Relaxed structures: Pd

In pure Pd, one Pd atom in 27 was replaced by Si, V or Nb. All runs used one cell of 27 atoms, in which the atoms and the lattice relaxed.

Pd (Fm-3m), relaxed in r2SCAN+SOC:
{"group": "Fm-3m", "cell": {"a": 3.907}, "sites": [["Pd", "4a", 0, 0, 0]]}

Pd (Fm-3m), relaxed in HSE06:
{"group": "Fm-3m", "cell": {"a": 3.905}, "sites": [["Pd", "4a", 0, 0, 0]]}

Pd (Fm-3m), relaxed in HISS:
{"group": "Fm-3m", "cell": {"a": 3.903}, "sites": [["Pd", "4a", 0, 0, 0]]}

Si substituting for Pd in Pd (Fm-3m), 1 in 27, relaxed in r2SCAN:
{"group": "Fm-3m", "cell": {"a": 11.688}, "sites": [["Pd", "24e", 0, 0, 0.3338], ["Pd", "32f", 0.1666, 0.1666, 0.3333], ["Pd", "48h", 0, 0.1639, 0.1639], ["Si", "4a", 0, 0, 0]]}

Si substituting for Pd in Pd (Fm-3m), 1 in 27, relaxed in PBEsol:
{"group": "Fm-3m", "cell": {"a": 11.595}, "sites": [["Pd", "24e", 0, 0, 0.3337], ["Pd", "32f", 0.1667, 0.1667, 0.3333], ["Pd", "48h", 0, 0.1643, 0.1643], ["Si", "4a", 0, 0, 0]]}

Si substituting for Pd in Pd (Fm-3m), 1 in 27, relaxed in r2SCAN+SOC:
{"group": "Fm-3m", "cell": {"a": 11.69}, "sites": [["Pd", "24e", 0, 0, 0.3338], ["Pd", "32f", 0.1667, 0.1667, 0.3333], ["Pd", "48h", 0, 0.1639, 0.1639], ["Si", "4a", 0, 0, 0]]}

Si substituting for Pd in Pd (Fm-3m), 1 in 27, relaxed in HSE06:
{"group": "Fm-3m", "cell": {"a": 11.682}, "sites": [["Pd", "24e", 0, 0, 0.3339], ["Pd", "32f", 0.1664, 0.1664, 0.3336], ["Pd", "48h", 0, 0.1636, 0.1636], ["Si", "4a", 0, 0, 0]]}

Si substituting for Pd in Pd (Fm-3m), 1 in 27, relaxed in HISS:
{"group": "Fm-3m", "cell": {"a": 11.675}, "sites": [["Pd", "24e", 0, 0, 0.3337], ["Pd", "32f", 0.1659, 0.1659, 0.3341], ["Pd", "48h", 0, 0.1632, 0.1632], ["Si", "4a", 0, 0, 0]]}

V substituting for Pd in Pd (Fm-3m), 1 in 27, relaxed in r2SCAN:
{"group": "Fm-3m", "cell": {"a": 11.695}, "sites": [["Pd", "24e", 0, 0, 0.3335], ["Pd", "32f", 0.1667, 0.1667, 0.3333], ["Pd", "48h", 0, 0.1637, 0.1637], ["V", "4a", 0, 0, 0]]}

V substituting for Pd in Pd (Fm-3m), 1 in 27, relaxed in PBEsol:
{"group": "Fm-3m", "cell": {"a": 11.602}, "sites": [["Pd", "24e", 0, 0, 0.3335], ["Pd", "32f", 0.1667, 0.1667, 0.3333], ["Pd", "48h", 0, 0.164, 0.164], ["V", "4a", 0, 0, 0]]}

V substituting for Pd in Pd (Fm-3m), 1 in 27, relaxed in r2SCAN+SOC:
{"group": "Fm-3m", "cell": {"a": 11.697}, "sites": [["Pd", "24e", 0, 0, 0.3335], ["Pd", "32f", 0.1667, 0.1667, 0.3333], ["Pd", "48h", 0, 0.1637, 0.1637], ["V", "4a", 0, 0, 0]]}

V substituting for Pd in Pd (Fm-3m), 1 in 27, relaxed in HSE06:
{"group": "Fm-3m", "cell": {"a": 11.691}, "sites": [["Pd", "24e", 0, 0, 0.3334], ["Pd", "32f", 0.1664, 0.1664, 0.3336], ["Pd", "48h", 0, 0.1631, 0.1631], ["V", "4a", 0, 0, 0]]}

V substituting for Pd in Pd (Fm-3m), 1 in 27, relaxed in HISS:
{"group": "Fm-3m", "cell": {"a": 11.682}, "sites": [["Pd", "24e", 0, 0, 0.333], ["Pd", "32f", 0.1659, 0.1659, 0.3341], ["Pd", "48h", 0, 0.1629, 0.1629], ["V", "4a", 0, 0, 0]]}

Nb substituting for Pd in Pd (Fm-3m), 1 in 27, relaxed in r2SCAN:
{"group": "Fm-3m", "cell": {"a": 11.734}, "sites": [["Nb", "4a", 0, 0, 0], ["Pd", "24e", 0, 0, 0.3335], ["Pd", "32f", 0.1667, 0.1667, 0.3333], ["Pd", "48h", 0, 0.1648, 0.1648]]}

Nb substituting for Pd in Pd (Fm-3m), 1 in 27, relaxed in PBEsol:
{"group": "Fm-3m", "cell": {"a": 11.641}, "sites": [["Nb", "4a", 0, 0, 0], ["Pd", "24e", 0, 0, 0.3335], ["Pd", "32f", 0.1667, 0.1667, 0.3333], ["Pd", "48h", 0, 0.1651, 0.1651]]}

Nb substituting for Pd in Pd (Fm-3m), 1 in 27, relaxed in r2SCAN+SOC:
{"group": "Fm-3m", "cell": {"a": 11.736}, "sites": [["Nb", "4a", 0, 0, 0], ["Pd", "24e", 0, 0, 0.3335], ["Pd", "32f", 0.1667, 0.1667, 0.3333], ["Pd", "48h", 0, 0.1648, 0.1648]]}

Nb substituting for Pd in Pd (Fm-3m), 1 in 27, relaxed in HSE06:
{"group": "Fm-3m", "cell": {"a": 11.731}, "sites": [["Nb", "4a", 0, 0, 0], ["Pd", "24e", 0, 0, 0.3333], ["Pd", "32f", 0.1664, 0.1664, 0.3336], ["Pd", "48h", 0, 0.1642, 0.1642]]}

Nb substituting for Pd in Pd (Fm-3m), 1 in 27, relaxed in HISS:
{"group": "Fm-3m", "cell": {"a": 11.724}, "sites": [["Nb", "4a", 0, 0, 0], ["Pd", "24e", 0, 0, 0.3329], ["Pd", "32f", 0.1657, 0.1657, 0.3343], ["Pd", "48h", 0, 0.164, 0.164]]}
